Relaxed structures: TaTiW4

A uniaxial stress strained TaTiW4 along [010]. Positive strain is tensile. Indices refer to the conventional cell of the ordered crystal (C2/m). On the tetragonal axes of the simpler crystal in which Ti and Ta aren't told apart, [010] is of the type <100>. The atoms and the rest of the lattice relaxed, so that the only stress is the imposed one.

TaTiW4 (C2/m), -1.6% uniaxial strain along [010], relaxed in r2SCAN (VASP):
{"group": "C2/m", "cell": {"a": 10.223, "b": 3.128, "c": 6.377, "beta": 108.08}, "sites": [["Ta", "2a", 0, 0, 0], ["Ti", "2c", 0, 0, 0.5], ["W", "4i", 0.1715, 0.5, 0.8349], ["W", "4i", 0.1725, 0.5, 0.3372]]}

TaTiW4 (C2/m), -1.6% uniaxial strain along [010], relaxed in PBEsol (GPAW):
{"group": "C2/m", "cell": {"a": 10.146, "b": 3.108, "c": 6.336, "beta": 108.13}, "sites": [["Ta", "2a", 0, 0, 0], ["Ti", "2c", 0, 0, 0.5], ["W", "4i", 0.1709, 0.5, 0.8342], ["W", "4i", 0.1716, 0.5, 0.3372]]}

TaTiW4 (C2/m), -0.8% uniaxial strain along [010], relaxed in r2SCAN (VASP):
{"group": "C2/m", "cell": {"a": 10.198, "b": 3.153, "c": 6.366, "beta": 108.14}, "sites": [["Ta", "2a", 0, 0, 0], ["Ti", "2c", 0, 0, 0.5], ["W", "4i", 0.1715, 0.5, 0.835], ["W", "4i", 0.1726, 0.5, 0.3373]]}

TaTiW4 (C2/m), -0.8% uniaxial strain along [010], relaxed in PBEsol (GPAW):
{"group": "C2/m", "cell": {"a": 10.12, "b": 3.133, "c": 6.324, "beta": 108.16}, "sites": [["Ta", "2a", 0, 0, 0], ["Ti", "2c", 0, 0, 0.5], ["W", "4i", 0.1709, 0.5, 0.8343], ["W", "4i", 0.1717, 0.5, 0.3372]]}

TaTiW4 (C2/m), +0.8% uniaxial strain along [010], relaxed in r2SCAN (VASP):
{"group": "C2/m", "cell": {"a": 10.144, "b": 3.204, "c": 6.342, "beta": 108.22}, "sites": [["Ta", "2a", 0, 0, 0], ["Ti", "2c", 0, 0, 0.5], ["W", "4i", 0.1713, 0.5, 0.835], ["W", "4i", 0.1728, 0.5, 0.3374]]}

TaTiW4 (C2/m), +0.8% uniaxial strain along [010], relaxed in PBEsol (GPAW):
{"group": "C2/m", "cell": {"a": 10.067, "b": 3.184, "c": 6.3, "beta": 108.24}, "sites": [["Ta", "2a", 0, 0, 0], ["Ti", "2c", 0, 0, 0.5], ["W", "4i", 0.1708, 0.5, 0.8343], ["W", "4i", 0.1718, 0.5, 0.3373]]}

TaTiW4 (C2/m), +1.6% uniaxial strain along [010], relaxed in r2SCAN (VASP):
{"group": "C2/m", "cell": {"a": 10.116, "b": 3.229, "c": 6.329, "beta": 108.24}, "sites": [["Ta", "2a", 0, 0, 0], ["Ti", "2c", 0, 0, 0.5], ["W", "4i", 0.1712, 0.5, 0.8349], ["W", "4i", 0.1728, 0.5, 0.3375]]}

TaTiW4 (C2/m), +1.6% uniaxial strain along [010], relaxed in PBEsol (GPAW):
{"group": "C2/m", "cell": {"a": 10.04, "b": 3.209, "c": 6.287, "beta": 108.27}, "sites": [["Ta", "2a", 0, 0, 0], ["Ti", "2c", 0, 0, 0.5], ["W", "4i", 0.1707, 0.5, 0.8342], ["W", "4i", 0.1718, 0.5, 0.3373]]}

TaTiW4 (C2/m), +1.6% uniaxial strain along [010], other dimensions held, relaxed in r2SCAN (VASP):
{"group": "C2/m", "cell": {"a": 10.172, "b": 3.229, "c": 6.355, "beta": 108.19}, "sites": [["Ta", "2a", 0, 0, 0], ["Ti", "2c", 0, 0, 0.5], ["W", "4i", 0.1715, 0.5, 0.8352], ["W", "4i", 0.1731, 0.5, 0.3375]]}

TaTiW4 (C2/m), +1.6% uniaxial strain along [010], other dimensions held, relaxed in PBEsol (GPAW):
{"group": "C2/m", "cell": {"a": 10.093, "b": 3.209, "c": 6.313, "beta": 108.21}, "sites": [["Ta", "2a", 0, 0, 0], ["Ti", "2c", 0, 0, 0.5], ["W", "4i", 0.171, 0.5, 0.8345], ["W", "4i", 0.1721, 0.5, 0.3373]]}
